Relaxed structures: Sc3Al

The outermost plane of Sc on both faces of a (111) film of Sc3Al was replaced by Mg, Ni or Zr. The film has 16 atoms in its cell. They relaxed, at the in-plane lattice that an earlier step gave it.

A (111) film of Sc3Al, about 10 Å thick, relaxed in PBEsol (VASP):
16
Lattice="6.1839 0 0 -3.0919 5.3554 0 0 0 20.5786" pbc="T T F"
Sc 0 1.812 6.466
Sc -1.523 4.449 6.466
Sc 1.523 4.449 6.466
Al 3.092 1.785 6.638
Sc 1.542 0.89 9.016
Sc 4.642 0.89 9.016
Al 0 3.57 8.964
Sc 3.092 3.575 9.016
Al 0 0 11.615
Sc -1.542 2.68 11.563
Sc 1.542 2.68 11.563
Sc 0 5.351 11.563
Al 3.092 1.785 13.94
Sc 0 1.758 14.112
Sc -1.569 4.476 14.112
Sc 1.569 4.476 14.112

A (111) film of Sc3Al, about 10 Å thick, with Mg for the outermost Sc, relaxed in PBEsol (VASP):
16
Lattice="6.1839 0 0 -3.0919 5.3554 0 0 0 20.6405" pbc="T T F"
Mg 0 1.83 6.45
Mg -1.507 4.44 6.45
Mg 1.507 4.44 6.45
Al 3.092 1.785 6.63
Sc 1.557 0.899 9.032
Sc 4.627 0.899 9.032
Sc 3.092 3.557 9.032
Al 0 3.57 9.123
Al 0 0 11.518
Sc 3.092 0.013 11.608
Sc 1.557 2.671 11.608
Sc 4.627 2.671 11.608
Al 3.092 1.785 14.011
Mg 0 1.74 14.19
Mg -1.585 4.485 14.19
Mg 1.585 4.485 14.19

A (111) film of Sc3Al, about 10 Å thick, with Ni for the outermost Sc, relaxed in PBEsol (VASP):
16
Lattice="6.1839 0 0 -3.0919 5.3554 0 0 0 20.6405" pbc="T T F"
Al 3.092 1.785 6.758
Ni 0 2.075 7.305
Ni -1.295 4.318 7.305
Ni 1.295 4.318 7.305
Sc 1.538 0.888 8.925
Sc 4.646 0.888 8.925
Sc 3.092 3.579 8.925
Al 0 3.57 9.208
Al 0 0 11.432
Sc -1.538 2.682 11.715
Sc 1.538 2.682 11.715
Sc 0 5.346 11.715
Ni 0 1.495 13.336
Ni -1.797 4.608 13.336
Ni 1.797 4.608 13.336
Al 3.092 1.785 13.883

A (111) film of Sc3Al, about 10 Å thick, with Zr for the outermost Sc, relaxed in PBEsol (VASP):
16
Lattice="6.1839 0 0 -3.0919 5.3554 0 0 0 20.6405" pbc="T T F"
Al 3.092 1.785 6.596
Zr 0 1.865 6.588
Zr -1.477 4.423 6.588
Zr 1.477 4.423 6.588
Sc 1.545 0.892 8.985
Sc 4.638 0.892 8.985
Al 0 3.57 8.991
Sc 3.092 3.571 8.985
Al 0 0 11.649
Sc -1.545 2.678 11.655
Sc 1.545 2.678 11.655
Sc 0 5.355 11.655
Al 3.092 1.785 14.045
Zr 0 1.705 14.052
Zr -1.615 4.503 14.052
Zr 1.615 4.503 14.052
